Relaxed structures: SiGe

Films of SiGe with (100) faces were cut to different thicknesses. Hydrogen caps every broken bond. The in-plane lattice was held at the bulk's, and all atoms relaxed.

SiGe (Iba2), relaxed in PBEsol (GPAW):
{"group": "Iba2", "cell": {"a": 6.769, "b": 6.77, "c": 6.77}, "sites": [["Ge", "8c", 0.1496, 0.107, 0.3523], ["Si", "8c", 0.1457, 0.4026, 0.1477]]}

The (100) surface of SiGe (Iba2), 6.8 Å film, hydrogen-capped, relaxed in PBEsol (GPAW):
24
Lattice="6.7698 0 0 0 6.7702 0 0 0 20.2807" pbc="T T F"
H 3.541 0.722 6.433
H 3.229 4.107 6.433
H 6.566 2.666 6.465
H 0.203 6.051 6.465
Ge 4.107 1.022 7.859
Si 6.076 2.354 7.858
Ge 2.662 4.407 7.859
Si 0.694 5.739 7.858
Ge 0.749 1.002 9.151
Si 2.697 2.39 9.172
Ge 6.02 4.387 9.151
Si 4.073 5.775 9.172
Ge 6.02 1.002 11.129
Si 4.073 2.39 11.109
Ge 0.749 4.387 11.129
Si 2.697 5.775 11.109
Ge 2.662 1.022 12.421
Si 0.694 2.354 12.422
Ge 4.107 4.407 12.421
Si 6.076 5.739 12.422
H 3.229 0.722 13.848
H 0.203 2.666 13.816
H 3.541 4.107 13.848
H 6.566 6.051 13.816

The (100) surface of SiGe (Iba2), 10.2 Å film, hydrogen-capped, relaxed in PBEsol (GPAW):
32
Lattice="6.7698 0 0 0 6.7702 0 0 0 23.6651" pbc="T T F"
H 3.541 0.729 6.426
H 3.229 4.114 6.426
H 6.573 2.657 6.462
H 0.197 6.042 6.462
Ge 4.106 1.025 7.855
Si 6.081 2.348 7.856
Ge 2.664 4.41 7.855
Si 0.689 5.733 7.856
Ge 0.755 0.995 9.154
Si 2.698 2.397 9.173
Ge 6.015 4.38 9.154
Si 4.072 5.782 9.173
Si 4.042 2.381 11.133
Si 2.728 5.766 11.133
Ge 6.051 1.009 11.155
Ge 0.719 4.394 11.155
Ge 2.666 1.009 12.51
Si 0.657 2.381 12.532
Ge 4.104 4.394 12.51
Si 6.113 5.766 12.532
Ge 4.14 0.995 14.511
Si 6.083 2.397 14.492
Ge 2.63 4.38 14.511
Si 0.687 5.782 14.492
Ge 0.721 1.025 15.81
Si 2.696 2.348 15.809
Ge 6.048 4.41 15.81
Si 4.074 5.733 15.809
H 0.156 0.729 17.239
H 3.188 2.657 17.204
H 6.614 4.114 17.239
H 3.581 6.042 17.204

The (100) surface of SiGe (Iba2), 13.5 Å film, hydrogen-capped, relaxed in PBEsol (GPAW):
40
Lattice="6.7698 0 0 0 6.7702 0 0 0 27.0495" pbc="T T F"
H 3.54 0.728 6.423
H 3.23 4.113 6.423
H 6.573 2.653 6.457
H 0.197 6.038 6.457
Ge 4.105 1.025 7.852
Si 6.081 2.347 7.852
Ge 2.665 4.41 7.852
Si 0.689 5.732 7.852
Ge 0.755 0.993 9.152
Si 2.696 2.397 9.172
Ge 6.015 4.378 9.152
Si 4.074 5.782 9.172
Si 4.039 2.377 11.132
Si 2.731 5.762 11.132
Ge 6.053 1.013 11.155
Ge 0.717 4.398 11.155
Ge 2.66 1.001 12.514
Si 0.658 2.39 12.537
Ge 4.109 4.387 12.514
Si 6.112 5.776 12.537
Ge 4.109 1.001 14.536
Si 6.112 2.39 14.512
Ge 2.66 4.387 14.536
Si 0.658 5.776 14.512
Ge 0.717 1.013 15.894
Si 2.731 2.377 15.918
Ge 6.053 4.398 15.894
Si 4.039 5.762 15.918
Ge 6.015 0.993 17.898
Si 4.074 2.397 17.878
Ge 0.755 4.378 17.898
Si 2.696 5.782 17.878
Ge 2.665 1.025 19.197
Si 0.689 2.347 19.198
Ge 4.105 4.41 19.197
Si 6.081 5.732 19.198
H 3.23 0.728 20.626
H 0.197 2.653 20.593
H 3.54 4.113 20.626
H 6.573 6.038 20.593
